Magnetic moments of La6Ni6P17 (I-43m)

The starting structure is Materials Project mp-17684.

VASP relaxed the atoms and the lattice in PBE, with PBE PAW potentials (P, Ni_pv, La), a 520 eV cutoff, Gaussian smearing of 0.1 eV and 4×4×4 k-points along the computed cell's own vectors. The spins are collinear and spin–orbit coupling is left out, so no moment has an orbital part. An atom's moment is the part within a sphere round it, so the atoms' moments needn't add up to the cell's.

Computing times, on virtual CPUs of a shared Intel Xeon server
Method | k-points | Work | Runs | Total CPU time
PBE (VASP) | 4×4×4 | 1 cell of 29 atoms, relaxed | 4 | 7.5 h
A total includes any relaxation, mostly from another method's geometry, and further runs for band edges, spin states, other properties or references, whose cells and meshes can differ.

The PBE formation energy is against the pure elements, each relaxed by the same method, and has no fitted corrections. In a test on known compounds, such values lay typically 0.05 eV per atom from measured enthalpies, and over 0.18 in one case of ten. It doesn't show whether the crystal is stable against other compounds.

Property | Method and value
Net spin moment of the 29-atom cell | PBE gives 0.00 μB
Formation energy | PBE gives −0.947 eV/atom
Volume | PBE gives 18.23 Å³ per atom

In PBE the state given has no atom with a moment of 0.1 μB or more, and no gap or one of under 0.1 eV. Its spins started with sizes of 1.5 μB on Ni. The crystal was first relaxed from a start with parallel spins, and two other patterns of signs were then tried at that geometry. Both ended with much the same moments as the first. An order that wasn't tried may lie lower. The relaxation kept the symmetry of the atoms and their starting spins. Any distortions of under 0.02 Å were then averaged out.

The crystal is cubic, I-43m (No. 217), with a = 10.188 Å. These and the sites are of the conventional cell, and the computed one has 29 atoms.

Element | Site | Position | Spin moment in PBE (μB)
P | 2a | 0, 0, 0 | 0.00
P | 8c | 0.2864, 0.2864, 0.2864 | 0.00
P | 24g | 0.0673, 0.2994, 0.2994 | 0.00
Ni | 12d | 0, 1/4, 1/2 | 0.00
La | 12e | 0, 0, 0.2897 | 0.00

The measured lattice constant a is 10.1743 Å at 295 K (Franco et al., 2024), while PBE gives 10.187 Å.